Relaxed structures from a DFT study of Sb on Zr's site in ZrO2 (Pca21)

They can include metastable forms and reference structures, such as a clean host or a free molecule. Learned potentials proposed many of the starting structures, and made any amorphous part.

A periodic cell (O64SbZr31, charge +1), relaxed in HSE06:
96
Lattice="10.5722 0 0 5.2861 -10.1442 0 5.2861 0 -10.1948" pbc="T T T"
Zr 16.009 -8.945 -10.172
Zr 13.402 -6.217 -10.161
Zr 10.743 -3.91 -10.187
Zr 8.125 -1.239 -10.152
Sb 10.896 -8.887 -10.056
Zr 18.64 -6.296 -10.149
O 20.077 -9.916 -9.066
O 14.712 -9.989 -8.899
O 12.031 -5.226 -8.891
O 17.315 -5.235 -8.904
O 9.384 -4.889 -8.893
O 14.669 -4.879 -8.903
O 6.786 -0.077 -8.932
O 12.077 -0.133 -8.9
O 11.304 -7.904 -8.389
O 16.594 -7.904 -8.394
O 8.663 -7.257 -8.36
O 13.955 -7.267 -8.381
O 6.045 -2.827 -8.421
O 11.327 -2.838 -8.425
O 8.674 -2.204 -8.384
O 13.962 -2.157 -8.38
Zr 13.139 -8.934 -7.584
Zr 18.339 -8.913 -7.62
Zr 10.407 -6.203 -7.595
Zr 15.705 -6.243 -7.622
Zr 7.774 -3.881 -7.626
Zr 13.065 -3.849 -7.624
Zr 5.147 -1.194 -7.646
Zr 10.454 -1.191 -7.622
O 9.142 -9.97 -6.423
O 14.438 -9.977 -6.361
O 6.487 -5.235 -6.353
O 6.508 -0.164 -6.382
O 11.772 -5.214 -6.343
O 9.125 -4.898 -6.35
O 14.415 -4.892 -6.349
O 11.782 -0.158 -6.341
O 12.494 -7.921 -5.851
O 7.198 -2.861 -5.854
O 12.487 -2.837 -5.855
O 4.57 -2.197 -5.861
O 9.854 -2.213 -5.857
O 7.207 -7.931 -5.836
O 9.848 -7.278 -5.837
O 15.133 -7.29 -5.847
Zr 10.739 -8.957 -5.1
Zr 16.017 -8.958 -5.073
Zr 8.093 -6.261 -5.073
Zr 13.381 -6.252 -5.073
Zr 5.442 -3.872 -5.082
Zr 10.733 -3.865 -5.054
Zr 8.092 -1.196 -5.096
Zr 13.379 -1.176 -5.098
O 9.358 -9.967 -3.835
O 14.654 -9.983 -3.844
O 6.718 -5.256 -3.804
O 12.03 -5.243 -3.801
O 9.376 -4.926 -3.807
O 14.669 -4.913 -3.8
O 6.715 -0.187 -3.821
O 12.019 -0.192 -3.772
O 6.017 -7.937 -3.293
O 11.274 -7.934 -3.318
O 8.629 -7.29 -3.272
O 13.95 -7.295 -3.29
O 6.007 -2.869 -3.296
O 11.296 -2.876 -3.279
O 8.657 -2.252 -3.344
O 3.368 -2.234 -3.327
Zr 13.03 -8.969 -2.55
Zr 5.132 -6.28 -2.551
Zr 5.099 -1.2 -2.554
Zr 7.755 -8.96 -2.544
Zr 10.413 -6.272 -2.535
Zr 7.766 -3.897 -2.549
Zr 13.057 -3.894 -2.532
Zr 10.352 -1.195 -2.534
O 8.933 -0.004 -1.393
O 9.038 -10.03 -1.269
O 11.761 -5.241 -1.256
O 9.126 -4.904 -1.259
O 6.378 -0.164 -1.251
O 6.485 -5.285 -1.249
O 3.84 -5.01 -1.248
O 1.011 -0.041 -1.217
O 12.477 -7.932 -0.752
O 9.823 -7.296 -0.753
O 7.189 -2.882 -0.771
O 1.912 -2.835 -0.771
O 4.543 -2.266 -0.766
O 9.829 -2.248 -0.759
O 7.211 -7.955 -0.655
O 4.586 -7.46 -0.699
Zr 10.736 -3.878 -0.007
Zr 8.055 -1.212 -0.018

A periodic cell (O64SbZr31, net moment 1 μB), relaxed in HSE06:
96
Lattice="10.5722 0 0 5.2861 -10.1442 0 5.2861 0 -10.1948" pbc="T T T"
Zr 16.02 -8.948 -10.191
Zr 18.65 -6.252 -10.175
Zr 13.398 -6.223 -10.175
Zr 16.029 -3.876 -10.191
Sb 10.819 -8.85 -10.087
O 14.666 -9.961 -8.914
O 19.928 -9.951 -8.914
O 12.009 -5.233 -8.906
O 17.295 -5.234 -8.902
O 9.362 -4.868 -8.904
O 14.654 -4.887 -8.909
O 12.012 -0.16 -8.92
O 6.749 -0.138 -8.904
O 11.3 -7.905 -8.357
O 16.58 -7.924 -8.379
O 13.938 -7.262 -8.371
O 8.647 -7.247 -8.36
O 6.006 -2.851 -8.38
O 11.295 -2.858 -8.395
O 8.644 -2.183 -8.374
O 13.936 -2.189 -8.371
Zr 13.098 -8.95 -7.61
Zr 18.337 -8.943 -7.644
Zr 10.387 -6.204 -7.616
Zr 15.7 -6.247 -7.63
Zr 7.762 -3.863 -7.638
Zr 13.05 -3.867 -7.63
Zr 5.122 -1.179 -7.637
Zr 10.419 -1.182 -7.65
O 9.136 -9.958 -6.367
O 14.434 -9.966 -6.366
O 6.487 -5.236 -6.357
O 11.768 -5.224 -6.352
O 9.125 -4.886 -6.357
O 14.414 -4.891 -6.36
O 6.498 -0.162 -6.368
O 11.78 -0.163 -6.375
O 7.215 -7.934 -5.826
O 12.504 -7.931 -5.83
O 9.858 -7.26 -5.828
O 15.142 -7.268 -5.829
O 7.209 -2.862 -5.832
O 12.497 -2.856 -5.832
O 4.572 -2.192 -5.835
O 9.861 -2.199 -5.845
Zr 16.029 -8.952 -5.09
Zr 10.738 -8.948 -5.095
Zr 8.094 -6.26 -5.08
Zr 13.381 -6.25 -5.079
Zr 5.448 -3.875 -5.088
Zr 10.735 -3.865 -5.069
Zr 8.102 -1.189 -5.09
Zr 13.382 -1.177 -5.098
O 9.368 -9.966 -3.821
O 14.661 -9.967 -3.839
O 6.725 -5.243 -3.814
O 12.019 -5.238 -3.808
O 9.373 -4.906 -3.813
O 14.66 -4.895 -3.815
O 6.723 -0.177 -3.822
O 12.014 -0.161 -3.839
O 6.006 -7.94 -3.266
O 11.282 -7.937 -3.292
O 8.641 -7.275 -3.272
O 13.942 -7.272 -3.273
O 6.004 -2.868 -3.285
O 11.291 -2.867 -3.271
O 3.359 -2.2 -3.29
O 8.655 -2.225 -3.318
Zr 7.769 -8.978 -2.553
Zr 13.048 -8.966 -2.548
Zr 5.13 -6.251 -2.548
Zr 10.41 -6.262 -2.54
Zr 7.769 -3.881 -2.547
Zr 13.053 -3.877 -2.534
Zr 5.123 -1.182 -2.547
Zr 10.4 -1.17 -2.526
O 14.31 -10.083 -1.357
O 9.144 -9.957 -1.27
O 6.502 -5.248 -1.265
O 11.775 -5.249 -1.263
O 3.849 -4.903 -1.267
O 9.138 -4.886 -1.265
O 1.271 -0.236 -1.306
O 6.452 -0.162 -1.268
O 7.237 -7.948 -0.697
O 12.51 -7.939 -0.731
O 9.853 -7.26 -0.729
O 4.587 -7.212 -0.684
O 1.941 -2.889 -0.715
O 7.205 -2.867 -0.749
O 4.565 -2.204 -0.744
O 9.857 -2.213 -0.73
Zr 5.45 -3.884 -0.002
Zr 2.814 -1.181 -0.01
Zr 8.08 -1.185 -0.006

A periodic cell (O64SbZr31, charge -1), relaxed in HSE06:
96
Lattice="10.5722 0 0 5.2861 -10.1442 0 5.2861 0 -10.1948" pbc="T T T"
Zr 16.017 -8.944 -10.193
Zr 13.405 -6.225 -10.187
Zr 16.032 -3.876 -10.18
Zr 13.361 -1.185 -10.18
Sb 10.765 -8.776 -10.113
O 14.65 -9.957 -8.918
O 12.003 -5.242 -8.918
O 17.292 -5.243 -8.897
O 9.353 -4.864 -8.91
O 14.658 -4.904 -8.91
O 6.768 -0.207 -8.855
O 11.967 -0.18 -8.929
O 19.822 -10.019 -8.83
O 16.583 -7.936 -8.37
O 8.659 -7.265 -8.38
O 13.942 -7.277 -8.379
O 5.995 -2.869 -8.361
O 11.293 -2.87 -8.391
O 8.654 -2.201 -8.363
O 13.94 -2.25 -8.377
O 11.318 -7.896 -8.314
Zr 18.333 -8.969 -7.656
Zr 10.404 -1.186 -7.664
Zr 13.075 -8.969 -7.621
Zr 15.698 -6.259 -7.633
Zr 10.378 -6.207 -7.623
Zr 7.754 -3.862 -7.642
Zr 13.047 -3.887 -7.633
Zr 5.111 -1.17 -7.643
O 14.433 -9.97 -6.37
O 6.482 -5.239 -6.356
O 11.764 -5.236 -6.352
O 9.122 -4.887 -6.358
O 14.411 -4.9 -6.364
O 11.782 -0.17 -6.393
O 9.138 -9.949 -6.329
O 6.485 -0.161 -6.348
O 7.217 -7.934 -5.825
O 12.513 -7.945 -5.8
O 9.862 -7.257 -5.826
O 15.143 -7.265 -5.822
O 7.211 -2.862 -5.828
O 12.499 -2.865 -5.824
O 4.569 -2.196 -5.832
O 9.865 -2.198 -5.842
Zr 16.033 -8.957 -5.1
Zr 10.734 -8.948 -5.087
Zr 8.094 -6.265 -5.081
Zr 13.38 -6.256 -5.076
Zr 5.448 -3.873 -5.095
Zr 10.734 -3.865 -5.073
Zr 8.104 -1.186 -5.089
Zr 13.383 -1.179 -5.093
O 12.009 -0.141 -3.878
O 9.371 -9.971 -3.806
O 14.663 -9.958 -3.841
O 6.731 -5.233 -3.82
O 12.014 -5.237 -3.81
O 9.374 -4.903 -3.817
O 14.656 -4.887 -3.827
O 6.724 -0.181 -3.814
O 5.999 -7.935 -3.258
O 11.281 -7.939 -3.279
O 8.655 -7.276 -3.285
O 13.935 -7.261 -3.259
O 5.999 -2.864 -3.286
O 11.283 -2.863 -3.271
O 3.356 -2.192 -3.283
O 8.658 -2.229 -3.331
Zr 5.127 -6.229 -2.551
Zr 7.77 -8.989 -2.548
Zr 13.045 -8.969 -2.55
Zr 10.411 -6.257 -2.544
Zr 7.769 -3.873 -2.55
Zr 13.045 -3.864 -2.535
Zr 5.127 -1.175 -2.535
Zr 10.411 -1.162 -2.513
O 14.275 -10.133 -1.385
O 1.392 -0.356 -1.392
O 9.175 -9.92 -1.26
O 11.782 -5.251 -1.268
O 6.509 -5.22 -1.278
O 9.143 -4.877 -1.272
O 3.849 -4.822 -1.283
O 6.447 -0.148 -1.268
O 7.202 -2.858 -0.754
O 7.282 -7.91 -0.746
O 12.542 -7.947 -0.719
O 9.89 -7.233 -0.722
O 4.594 -7.054 -0.69
O 1.95 -2.921 -0.68
O 4.573 -2.178 -0.73
O 9.872 -2.211 -0.717
Zr 13.369 -6.222 -0.001
Zr 5.444 -3.876 -0.009
Zr 2.8 -1.165 -0.018

A periodic cell (O64SbZr31, charge +1), relaxed in DD-RSH-CAM:
96
Lattice="10.5722 0 0 5.2861 -10.1442 0 5.2861 0 -10.1948" pbc="T T T"
Zr 16.011 -8.935 -10.154
Zr 10.746 -3.907 -10.171
Zr 16.022 -3.872 -10.189
Zr 18.64 -6.302 -10.133
Zr 13.401 -6.221 -10.148
Zr 8.13 -1.252 -10.135
Sb 10.908 -8.879 -10.043
O 20.111 -9.939 -9.073
O 14.742 -10.009 -8.895
O 12.056 -5.206 -8.883
O 17.339 -5.217 -8.896
O 9.408 -4.905 -8.886
O 14.692 -4.895 -8.897
O 12.106 -0.112 -8.893
O 6.818 -0.044 -8.942
O 11.316 -7.884 -8.404
O 16.611 -7.881 -8.412
O 8.675 -7.273 -8.372
O 13.972 -7.286 -8.401
O 6.068 -2.798 -8.444
O 11.347 -2.815 -8.447
O 8.694 -2.225 -8.4
O 13.98 -2.178 -8.397
Zr 13.142 -8.925 -7.569
Zr 18.337 -8.902 -7.602
Zr 10.407 -6.209 -7.578
Zr 15.706 -6.244 -7.609
Zr 7.776 -3.876 -7.611
Zr 13.069 -3.844 -7.61
Zr 5.145 -1.198 -7.637
Zr 10.46 -1.197 -7.608
O 9.12 -9.988 -6.424
O 14.417 -9.994 -6.359
O 6.487 -0.145 -6.383
O 6.463 -5.216 -6.345
O 11.748 -5.195 -6.335
O 9.102 -4.916 -6.342
O 14.393 -4.909 -6.343
O 11.761 -0.14 -6.334
O 7.19 -7.911 -5.851
O 12.48 -7.901 -5.866
O 9.832 -7.299 -5.853
O 15.116 -7.313 -5.869
O 7.185 -2.841 -5.87
O 12.472 -2.815 -5.877
O 4.554 -2.216 -5.882
O 9.841 -2.232 -5.876
Zr 10.738 -8.953 -5.09
Zr 16.012 -8.955 -5.06
Zr 8.091 -6.266 -5.056
Zr 13.381 -6.255 -5.058
Zr 5.438 -3.865 -5.067
Zr 8.091 -1.199 -5.083
Zr 13.376 -1.179 -5.087
Zr 10.731 -3.858 -5.037
O 9.377 -9.984 -3.833
O 14.676 -10.001 -3.845
O 6.739 -5.239 -3.793
O 12.053 -5.227 -3.794
O 9.397 -4.945 -3.8
O 14.692 -4.932 -3.793
O 6.734 -0.168 -3.817
O 12.039 -0.174 -3.769
O 8.671 -2.277 -3.369
O 6.028 -7.92 -3.309
O 11.289 -7.915 -3.338
O 8.641 -7.309 -3.288
O 13.964 -7.315 -3.308
O 11.309 -2.86 -3.294
O 6.021 -2.849 -3.314
O 3.382 -2.255 -3.349
Zr 7.75 -8.956 -2.532
Zr 13.027 -8.963 -2.537
Zr 5.131 -6.286 -2.535
Zr 10.414 -6.279 -2.521
Zr 7.769 -3.89 -2.537
Zr 13.059 -3.89 -2.52
Zr 5.095 -1.205 -2.541
Zr 10.347 -1.199 -2.52
O 8.889 -0.049 -1.41
O 9.003 -10.056 -1.267
O 11.739 -5.221 -1.251
O 9.104 -4.922 -1.252
O 6.464 -5.271 -1.239
O 3.817 -5.033 -1.243
O 6.342 -0.142 -1.244
O 0.972 -0.013 -1.225
O 12.468 -7.912 -0.77
O 9.813 -7.313 -0.77
O 7.175 -2.864 -0.789
O 1.899 -2.817 -0.789
O 4.528 -2.29 -0.785
O 9.816 -2.271 -0.774
O 7.202 -7.94 -0.663
O 4.578 -7.483 -0.71
Zr 8.052 -1.218 -0.005

A periodic cell (O64SbZr31, net moment 1 μB), relaxed in DD-RSH-CAM:
96
Lattice="10.5722 0 0 5.2861 -10.1442 0 5.2861 0 -10.1948" pbc="T T T"
Zr 16.016 -8.941 -10.176
Zr 18.651 -6.261 -10.16
Zr 13.396 -6.229 -10.157
Zr 10.733 -3.876 -10.181
Zr 16.027 -3.872 -10.176
Zr 8.095 -1.186 -10.191
Zr 13.362 -1.193 -10.188
Sb 10.833 -8.841 -10.073
O 14.689 -9.98 -8.905
O 19.957 -9.965 -8.908
O 12.035 -5.212 -8.898
O 17.322 -5.213 -8.895
O 9.386 -4.886 -8.895
O 14.68 -4.909 -8.902
O 6.777 -0.108 -8.9
O 12.037 -0.139 -8.914
O 11.317 -7.879 -8.38
O 16.597 -7.901 -8.402
O 8.66 -7.264 -8.376
O 13.955 -7.285 -8.392
O 6.023 -2.825 -8.404
O 11.312 -2.835 -8.417
O 8.661 -2.206 -8.398
O 13.954 -2.213 -8.393
Zr 13.103 -8.942 -7.591
Zr 18.341 -8.936 -7.632
Zr 15.705 -6.253 -7.614
Zr 10.388 -6.208 -7.599
Zr 7.765 -3.856 -7.625
Zr 13.053 -3.861 -7.615
Zr 5.124 -1.183 -7.624
Zr 10.422 -1.187 -7.636
O 9.111 -9.978 -6.36
O 14.409 -9.987 -6.358
O 9.098 -4.909 -6.351
O 14.388 -4.912 -6.352
O 6.473 -0.14 -6.362
O 11.755 -0.141 -6.369
O 6.461 -5.214 -6.348
O 11.742 -5.202 -6.343
O 15.126 -7.293 -5.851
O 7.192 -2.839 -5.855
O 12.48 -2.832 -5.854
O 4.556 -2.214 -5.858
O 9.844 -2.223 -5.868
O 7.199 -7.91 -5.848
O 12.489 -7.908 -5.849
O 9.842 -7.282 -5.848
Zr 10.733 -8.943 -5.082
Zr 16.027 -8.948 -5.075
Zr 8.091 -6.266 -5.065
Zr 13.38 -6.257 -5.062
Zr 5.444 -3.869 -5.075
Zr 10.73 -3.857 -5.054
Zr 8.1 -1.197 -5.076
Zr 13.379 -1.183 -5.084
O 9.391 -9.986 -3.813
O 14.686 -9.99 -3.834
O 6.749 -5.223 -3.805
O 12.045 -5.217 -3.802
O 9.398 -4.926 -3.805
O 14.685 -4.916 -3.808
O 6.745 -0.159 -3.818
O 12.042 -0.139 -3.834
O 6.023 -7.918 -3.286
O 11.298 -7.915 -3.315
O 8.658 -7.297 -3.293
O 13.958 -7.295 -3.292
O 6.019 -2.846 -3.307
O 11.307 -2.843 -3.294
O 8.67 -2.252 -3.341
O 3.375 -2.221 -3.311
Zr 7.773 -8.973 -2.539
Zr 13.047 -8.963 -2.535
Zr 5.133 -6.256 -2.532
Zr 10.415 -6.267 -2.525
Zr 7.771 -3.875 -2.531
Zr 13.056 -3.871 -2.519
Zr 5.125 -1.188 -2.533
Zr 10.4 -1.178 -2.51
O 14.272 -10.122 -1.371
O 9.117 -9.977 -1.262
O 6.477 -5.229 -1.255
O 11.752 -5.229 -1.254
O 3.824 -4.921 -1.259
O 9.113 -4.908 -1.257
O 1.246 -0.215 -1.295
O 6.423 -0.141 -1.261
O 12.494 -7.919 -0.754
O 9.838 -7.281 -0.75
O 7.187 -2.845 -0.77
O 4.547 -2.225 -0.765
O 9.841 -2.24 -0.753
O 7.218 -7.93 -0.712
O 4.576 -7.237 -0.701
O 1.924 -2.866 -0.737

A periodic cell (O64SbZr31, charge -1), relaxed in DD-RSH-CAM:
96
Lattice="10.5722 0 0 5.2861 -10.1442 0 5.2861 0 -10.1948" pbc="T T T"
Zr 16.013 -8.941 -10.181
Zr 13.406 -6.227 -10.168
Zr 18.653 -6.23 -10.184
Zr 10.726 -3.87 -10.19
Zr 16.031 -3.87 -10.163
Zr 13.358 -1.192 -10.164
Sb 10.78 -8.743 -10.101
O 14.672 -9.975 -8.907
O 12.028 -5.221 -8.908
O 17.318 -5.223 -8.887
O 9.376 -4.884 -8.902
O 14.687 -4.931 -8.903
O 6.786 -0.182 -8.85
O 11.981 -0.167 -8.927
O 19.832 -10.037 -8.81
O 11.334 -7.867 -8.352
O 16.6 -7.916 -8.394
O 8.679 -7.292 -8.409
O 13.958 -7.304 -8.404
O 6.01 -2.847 -8.382
O 11.306 -2.847 -8.415
O 13.956 -2.281 -8.406
O 8.669 -2.224 -8.391
Zr 10.404 -1.193 -7.652
Zr 13.08 -8.968 -7.608
Zr 18.338 -8.972 -7.647
Zr 15.701 -6.27 -7.617
Zr 10.375 -6.209 -7.605
Zr 7.758 -3.852 -7.629
Zr 13.049 -3.883 -7.618
Zr 5.112 -1.173 -7.632
O 14.405 -9.99 -6.362
O 9.093 -4.909 -6.353
O 14.383 -4.921 -6.355
O 11.755 -0.149 -6.393
O 9.115 -9.965 -6.308
O 6.451 -5.218 -6.349
O 11.732 -5.213 -6.343
O 6.456 -0.139 -6.343
O 7.202 -7.91 -5.85
O 7.194 -2.836 -5.852
O 4.555 -2.216 -5.856
O 9.846 -2.222 -5.865
O 12.496 -7.924 -5.827
O 9.848 -7.279 -5.848
O 15.127 -7.293 -5.845
O 12.483 -2.842 -5.847
Zr 16.035 -8.953 -5.084
Zr 10.729 -8.942 -5.074
Zr 8.092 -6.273 -5.067
Zr 13.377 -6.265 -5.06
Zr 5.448 -3.867 -5.081
Zr 10.73 -3.854 -5.055
Zr 8.101 -1.194 -5.073
Zr 13.377 -1.185 -5.077
O 12.041 -0.111 -3.878
O 9.395 -9.986 -3.787
O 14.692 -9.982 -3.835
O 6.756 -5.216 -3.81
O 12.042 -5.217 -3.798
O 9.402 -4.923 -3.809
O 14.684 -4.907 -3.818
O 6.748 -0.162 -3.807
O 8.673 -2.254 -3.354
O 6.019 -7.914 -3.281
O 11.299 -7.916 -3.301
O 8.67 -7.301 -3.307
O 13.954 -7.284 -3.282
O 6.015 -2.843 -3.307
O 11.297 -2.833 -3.292
O 3.37 -2.21 -3.302
Zr 7.776 -8.989 -2.535
Zr 13.048 -8.966 -2.534
Zr 10.413 -6.263 -2.53
Zr 5.135 -6.237 -2.54
Zr 7.774 -3.868 -2.536
Zr 13.048 -3.853 -2.516
Zr 5.133 -1.182 -2.519
Zr 10.407 -1.168 -2.489
O 1.384 -0.351 -1.392
O 8.963 -0.016 -1.381
O 6.483 -5.2 -1.273
O 11.76 -5.238 -1.256
O 9.119 -4.896 -1.262
O 3.827 -4.837 -1.273
O 6.423 -0.128 -1.265
O 9.157 -9.928 -1.245
O 7.248 -7.892 -0.757
O 7.185 -2.833 -0.775
O 4.557 -2.194 -0.751
O 12.53 -7.928 -0.743
O 9.871 -7.256 -0.744
O 4.586 -7.077 -0.706
O 1.934 -2.904 -0.699
O 9.857 -2.233 -0.737
Zr 2.792 -1.165 -0.009
